Relaxed structures: HfZr3CN3

In HfZr3CN3, one N atom in 12 (site 2 of 3) was replaced by O or S. All runs used one cell of 32 atoms, in which the atoms and the lattice relaxed.

O substituting for N (site 2 of 3) in HfZr3CN3 (R3m), 1 in 12, relaxed in r2SCAN (VASP):
{"group": "R3m", "cell": {"a": 6.502, "c": 32.001}, "sites": [["C", "3a", 0, 0, 0.5003], ["C", "9b", 0.0007, 0.5004, 0.5002], ["Hf", "3a", 0, 0, 0.6257], ["Hf", "9b", 0.0022, 0.5011, 0.6261], ["N", "3a", 0, 0, 0.2538], ["N", "3a", 0, 0, 0.9968], ["N", "9b", 0.0008, 0.5004, 0.2534], ["N", "9b", 0.1677, 0.3354, 0.3314], ["N", "9b", 0.168, 0.3359, 0.0822], ["O", "3a", 0, 0, 0.7472], ["Zr", "3a", 0, 0, 0.1253], ["Zr", "3a", 0, 0, 0.3743], ["Zr", "3a", 0, 0, 0.8746], ["Zr", "9b", 0.0063, 0.5031, 0.1263], ["Zr", "9b", 0.1669, 0.3337, 0.208], ["Zr", "9b", 0.1738, 0.3476, 0.7064]]}

O substituting for N (site 2 of 3) in HfZr3CN3 (R3m), 1 in 12, relaxed in PBEsol (VASP):
{"group": "R3m", "cell": {"a": 6.459, "c": 31.74}, "sites": [["C", "3a", 0, 0, 0.4997], ["C", "9b", 0.167, 0.3341, 0.8332], ["Hf", "3a", 0, 0, 0.3743], ["Hf", "9b", 0.1675, 0.335, 0.7074], ["N", "3a", 0, 0, 0.0024], ["N", "3a", 0, 0, 0.7467], ["N", "9b", 0.0013, 0.5007, 0.0016], ["N", "9b", 0.0015, 0.5008, 0.2512], ["N", "9b", 0.1669, 0.3339, 0.0804], ["O", "3a", 0, 0, 0.2524], ["Zr", "3a", 0, 0, 0.1251], ["Zr", "3a", 0, 0, 0.6257], ["Zr", "3a", 0, 0, 0.8749], ["Zr", "9b", 0.0002, 0.5001, 0.125], ["Zr", "9b", 0.0112, 0.5056, 0.6268], ["Zr", "9b", 0.1696, 0.3392, 0.2073]]}

S substituting for N (site 2 of 3) in HfZr3CN3 (R3m), 1 in 12, relaxed in r2SCAN (VASP):
{"group": "R3m", "cell": {"a": 6.556, "c": 32.388}, "sites": [["C", "3a", 0, 0, 0.4971], ["C", "9b", 0.0006, 0.5003, 0.4988], ["Hf", "3a", 0, 0, 0.3745], ["Hf", "9b", 0.1676, 0.3352, 0.708], ["N", "3a", 0, 0, 0.0073], ["N", "3a", 0, 0, 0.7462], ["N", "9b", 0.0042, 0.5021, 0.251], ["N", "9b", 0.1668, 0.3336, 0.3364], ["N", "9b", 0.1679, 0.3358, 0.08], ["S", "3a", 0, 0, 0.2527], ["Zr", "3a", 0, 0, 0.1251], ["Zr", "3a", 0, 0, 0.6252], ["Zr", "3a", 0, 0, 0.8745], ["Zr", "9b", 0.0312, 0.5156, 0.6291], ["Zr", "9b", 0.1671, 0.3343, 0.458], ["Zr", "9b", 0.1742, 0.3483, 0.2046]]}

S substituting for N (site 2 of 3) in HfZr3CN3 (R3m), 1 in 12, relaxed in PBEsol (VASP):
{"group": "R3m", "cell": {"a": 6.512, "c": 32.102}, "sites": [["C", "3a", 0, 0, 0.5029], ["C", "9b", 0.167, 0.334, 0.8344], ["Hf", "3a", 0, 0, 0.6255], ["Hf", "9b", 0.0016, 0.5008, 0.6252], ["N", "3a", 0, 0, 0.2533], ["N", "3a", 0, 0, 0.9938], ["N", "9b", 0.0009, 0.5004, 0.9974], ["N", "9b", 0.0019, 0.5009, 0.2529], ["N", "9b", 0.1679, 0.3359, 0.0822], ["S", "3a", 0, 0, 0.7478], ["Zr", "3a", 0, 0, 0.1252], ["Zr", "3a", 0, 0, 0.3746], ["Zr", "3a", 0, 0, 0.8753], ["Zr", "9b", 0.001, 0.5005, 0.8756], ["Zr", "9b", 0.015, 0.5075, 0.1285], ["Zr", "9b", 0.1803, 0.3606, 0.7043]]}
